PdAs2F12 (P-1)

The starting structure is a calculated one from the Materials Cloud three-dimensional crystals database, as copied in the data set Massive Atomic Diversity.

We optimised the atoms and lattice with plane-wave r2SCAN+rVV10 in VASP, keeping the symmetry. We then ran the hybrid HSE06 (VASP) and MS-PBEl (VASP) on the result. For comparison we relaxed it with rev-vdW-DF2 (Quantum ESPRESSO).

Computing times, on virtual CPUs of a shared Intel Xeon server
Method | k-points | One run
r2SCAN+rVV10 (VASP) | 7×6×3 | not given
rev-vdW-DF2 (Quantum ESPRESSO) | 7×6×3 | 3 min on 16 CPUs
MS-PBEl (VASP) | 7×6×3 | not given
HSE06 (VASP) | 4×3×2 | not given
One run is the wall time to compute the 15-atom cell from scratch, at fixed geometry with those k-points, plus any analysis of its bands, orbitals and charges, which differs between methods.

MS-PBEl is a meta-GGA “made simple”, meant for molecules on metals. MS-PBEl typically makes a semiconductor's gap 0.7 eV too narrow.

Band gap (eV): r2SCAN+rVV10 gives 0.85, HSE06 gives 2.85, rev-vdW-DF2 gives 0.58, MS-PBEl gives 0.95
Formation energy (eV/atom): r2SCAN+rVV10 gives −2.082, rev-vdW-DF2 gives −1.808
Volume per atom (Å³): r2SCAN+rVV10 gives 12.48, rev-vdW-DF2 gives 13.71

In r2SCAN+rVV10 the valence edge is mainly Pd d; the conduction edge is mainly Pd d and F p.

The crystal is triclinic (P-1). Its primitive cell in extended XYZ format, in Å:
15
Lattice="4.974 -0.3567 -0.2478 -2.7937 4.9054 0.3281 -0.2604 -2.2026 7.9259" pbc="T T T"
F 3.84 -0.999 6.745
F -1.92 3.345 1.262
F -1.988 2.756 3.746
F 3.908 -0.41 4.26
F -1.705 1.584 6.254
F 3.625 0.763 1.752
F 1.016 -0.433 5.837
F 0.904 2.779 2.169
F 1.423 0.447 2.895
F 0.497 1.899 5.111
F 1.606 1.089 0.481
F 0.314 1.257 7.525
As -0.33 0.623 5.874
As 2.25 1.723 2.132
Pd 0 0 0

As has 6 F at 1.69 to 1.88 Å; Pd has 4 F at 2.00 to 2.02 Å.